Trigonal Sn2VSe5Te from first principles

This crystal was built from Hf2TiSe5Te (P3m1; itself made from HfSe2 by substitution) by replacing Hf by Sn, then replacing Ti by V.

Structure relaxed by r2SCAN+rVV10 in the program VASP. Relaxed separately: rev-vdW-DF2 (VASP).

Computing times, on virtual CPUs of a shared Intel Xeon server
Method | k-points | One run
r2SCAN+rVV10 (VASP) | 9×9×2 | 4.7 min on 12 CPUs
rev-vdW-DF2 (VASP) | 9×9×2 | 2.5 min on 12 CPUs
r2SCAN (VASP) | 9×9×2 | 22 min on 2 CPUs
One run is the wall time to compute the 9-atom cell from scratch, at fixed geometry with those k-points, plus any analysis of its bands, orbitals and charges, which differs between methods.

A machine-learned potential finds that this structure, once disturbed, distorts and gains at least 15 meV per atom. r2SCAN+rVV10 tends to overstate a metal's moments. The density of states is a broadened average over interpolated bands, and can be 20% or more from the value at the Fermi level itself. The spins were started parallel, and another order may lie lower.

data_Sn2VSe5Te
_symmetry_space_group_name_H-M 'P3m1'
_symmetry_Int_Tables_number 156
_cell_length_a 3.781
_cell_length_b 3.781
_cell_length_c 18.419
_cell_angle_alpha 90
_cell_angle_beta 90
_cell_angle_gamma 120
loop_
_atom_site_label
_atom_site_fract_x
_atom_site_fract_y
_atom_site_fract_z
V1 0 0 0.6654
Se1 0.6667 0.3333 0.2621
Se2 0.6667 0.3333 0.5919
Se3 0.3333 0.6667 0.4356
Se4 0.6667 0.3333 0.8932
Se5 0.3333 0.6667 0.7392
Te1 0.3333 0.6667 0.0839
Sn1 0 0 0.9793
Sn2 0 0 0.3494

Formation energy (eV/atom): r2SCAN+rVV10 gives −0.447, rev-vdW-DF2 gives −0.337
Spin moment per atom (μB): r2SCAN+rVV10 gives 0.12, rev-vdW-DF2 gives 0.14
Volume per atom (Å³): r2SCAN+rVV10 gives 25.34, rev-vdW-DF2 gives 25.00
Density of states at E_F (states/eV per atom): r2SCAN+rVV10 gives 0.45, rev-vdW-DF2 gives 0.56

It has no band gap in r2SCAN+rVV10, and the states at the Fermi level are mainly V d and Se p. OFR2 in the program VASP has no result, as it failed a test of convergence. The hybrid HSE06 in the program VASP has no result, as it failed a test of convergence.